Relaxed structures: SrGa2B2O7

In SrGa2B2O7, one B atom in 8 was replaced by Al or Ge. All runs used one cell of 48 atoms, in which the atoms and the lattice relaxed.

Al substituting for B in SrGa2B2O7 (R32), 1 in 8, relaxed in HSE06:
{"group": "R3", "cell": {"a": 9.97, "c": 24.738}, "sites": [["Al", "3a", 0, 0, 0.739], ["B", "3a", 0, 0, 0.2587], ["B", "9b", 0.0021, 0.4969, 0.2676], ["B", "9b", 0.0036, 0.5171, 0.7357], ["Ga", "3a", 0, 0, 0.4272], ["Ga", "3a", 0, 0, 0.5685], ["Ga", "9b", 0.0099, 0.5079, 0.5698], ["Ga", "9b", 0.1573, 0.3396, 0.7648], ["O", "3a", 0, 0, 0.4976], ["O", "9b", 0.0027, 0.6973, 0.0642], ["O", "9b", 0.0082, 0.1706, 0.7284], ["O", "9b", 0.035, 0.1852, 0.5995], ["O", "9b", 0.0363, 0.2023, 0.0752], ["O", "9b", 0.0444, 0.6913, 0.6019], ["O", "9b", 0.0453, 0.5256, 0.5001], ["O", "9b", 0.1392, 0.4561, 0.6084], ["O", "9b", 0.1487, 0.0269, 0.2617], ["O", "9b", 0.1902, 0.0601, 0.3937], ["Sr", "3a", 0, 0, 0.0047], ["Sr", "9b", 0.015, 0.5068, 0.9972]]}

Al substituting for B in SrGa2B2O7 (R32), 1 in 8, relaxed in PBEsol:
{"group": "R3", "cell": {"a": 9.945, "c": 24.443}, "sites": [["Al", "3a", 0, 0, 0.2576], ["B", "3a", 0, 0, 0.7445], ["B", "9b", 0.1521, 0.8142, 0.5974], ["B", "9b", 0.1626, 0.3357, 0.0649], ["Ga", "3a", 0, 0, 0.4315], ["Ga", "3a", 0, 0, 0.5744], ["Ga", "9b", 0.0035, 0.4874, 0.568], ["Ga", "9b", 0.1699, 0.8235, 0.7637], ["O", "3a", 0, 0, 0.5033], ["O", "9b", 0.0003, 0.6962, 0.9366], ["O", "9b", 0.0154, 0.2093, 0.0556], ["O", "9b", 0.0172, 0.6409, 0.7313], ["O", "9b", 0.0237, 0.1487, 0.7416], ["O", "9b", 0.0615, 0.1911, 0.6085], ["O", "9b", 0.168, 0.4976, 0.9387], ["O", "9b", 0.1704, 0.4659, 0.5879], ["O", "9b", 0.1792, 0.4813, 0.0677], ["O", "9b", 0.1939, 0.7954, 0.8334], ["Sr", "3a", 0, 0, 0.9928], ["Sr", "9b", 0.1741, 0.3495, 0.3368]]}

Al substituting for B in SrGa2B2O7 (R32), 1 in 8, relaxed in r2SCAN:
{"group": "R3", "cell": {"a": 9.954, "c": 24.528}, "sites": [["Al", "3a", 0, 0, 0.7397], ["B", "3a", 0, 0, 0.256], ["B", "9b", 0.0027, 0.4953, 0.2683], ["B", "9b", 0.0049, 0.5204, 0.736], ["Ga", "3a", 0, 0, 0.4261], ["Ga", "3a", 0, 0, 0.5685], ["Ga", "9b", 0.0135, 0.5107, 0.5697], ["Ga", "9b", 0.153, 0.3363, 0.7653], ["O", "3a", 0, 0, 0.4969], ["O", "9b", 0.0037, 0.169, 0.7279], ["O", "9b", 0.0317, 0.1848, 0.599], ["O", "9b", 0.0327, 0.6686, 0.7297], ["O", "9b", 0.0382, 0.2031, 0.0789], ["O", "9b", 0.0453, 0.6934, 0.6017], ["O", "9b", 0.0596, 0.5342, 0.5001], ["O", "9b", 0.1371, 0.4557, 0.6109], ["O", "9b", 0.1497, 0.0284, 0.2592], ["O", "9b", 0.1907, 0.0649, 0.3919], ["Sr", "3a", 0, 0, 0.0075], ["Sr", "9b", 0.0188, 0.5092, 0.9964]]}

Ge substituting for B in SrGa2B2O7 (R32), 1 in 8, spin-polarized, relaxed in HSE06:
{"group": "R3", "cell": {"a": 9.966, "c": 24.915}, "sites": [["B", "3a", 0, 0, 0.7313], ["B", "9b", 0.0004, 0.5014, 0.736], ["B", "9b", 0.0006, 0.5049, 0.2676], ["Ga", "3a", 0, 0, 0.4313], ["Ga", "3a", 0, 0, 0.5716], ["Ga", "9b", 0.0073, 0.5031, 0.4303], ["Ga", "9b", 0.0233, 0.5093, 0.5699], ["Ge", "3a", 0, 0, 0.2354], ["O", "3a", 0, 0, 0.5014], ["O", "9b", 0.0174, 0.7087, 0.0645], ["O", "9b", 0.0182, 0.1458, 0.7289], ["O", "9b", 0.0201, 0.2078, 0.07], ["O", "9b", 0.0296, 0.523, 0.4999], ["O", "9b", 0.0342, 0.684, 0.6016], ["O", "9b", 0.0421, 0.1881, 0.6027], ["O", "9b", 0.1598, 0.4647, 0.6049], ["O", "9b", 0.1713, 0.0253, 0.2657], ["O", "9b", 0.1863, 0.0435, 0.399], ["Sr", "3a", 0, 0, 0.0067], ["Sr", "9b", 0.006, 0.5028, 0.9996]]}

Ge substituting for B in SrGa2B2O7 (R32), 1 in 8, spin-polarized, relaxed in PBEsol:
{"group": "R3", "cell": {"a": 9.957, "c": 24.613}, "sites": [["B", "3a", 0, 0, 0.7391], ["B", "9b", 0.1611, 0.8277, 0.5981], ["B", "9b", 0.1658, 0.3341, 0.0668], ["Ga", "3a", 0, 0, 0.4338], ["Ga", "3a", 0, 0, 0.5756], ["Ga", "9b", 0.0124, 0.5034, 0.5689], ["Ga", "9b", 0.1682, 0.3372, 0.7628], ["Ge", "3a", 0, 0, 0.2401], ["O", "3a", 0, 0, 0.5048], ["O", "9b", 0.0147, 0.1452, 0.737], ["O", "9b", 0.018, 0.2088, 0.0594], ["O", "9b", 0.0202, 0.7077, 0.0638], ["O", "9b", 0.0309, 0.6836, 0.5998], ["O", "9b", 0.0421, 0.1899, 0.6063], ["O", "9b", 0.1669, 0.469, 0.5944], ["O", "9b", 0.1727, 0.03, 0.2743], ["O", "9b", 0.1848, 0.4805, 0.0692], ["O", "9b", 0.1858, 0.8108, 0.833], ["Sr", "3a", 0, 0, 0.9983], ["Sr", "9b", 0.0035, 0.5015, 0.0021]]}

Ge substituting for B in SrGa2B2O7 (R32), 1 in 8, spin-polarized, relaxed in r2SCAN:
{"group": "R3", "cell": {"a": 9.968, "c": 24.783}, "sites": [["B", "3a", 0, 0, 0.2639], ["B", "9b", 0.0004, 0.4999, 0.2657], ["B", "9b", 0.162, 0.8282, 0.0677], ["Ga", "3a", 0, 0, 0.4256], ["Ga", "3a", 0, 0, 0.5665], ["Ga", "9b", 0.1662, 0.3335, 0.904], ["Ga", "9b", 0.1731, 0.3498, 0.7639], ["Ge", "3a", 0, 0, 0.7603], ["O", "3a", 0, 0, 0.496], ["O", "9b", 0.0149, 0.6488, 0.7331], ["O", "9b", 0.0175, 0.5121, 0.5004], ["O", "9b", 0.03, 0.1995, 0.0687], ["O", "9b", 0.031, 0.1727, 0.7281], ["O", "9b", 0.041, 0.1857, 0.5983], ["O", "9b", 0.0424, 0.6855, 0.6029], ["O", "9b", 0.1422, 0.4571, 0.6041], ["O", "9b", 0.1453, 0.0163, 0.266], ["O", "9b", 0.1864, 0.4778, 0.0616], ["Sr", "3a", 0, 0, 0.9988], ["Sr", "9b", 0.1692, 0.3385, 0.3319]]}
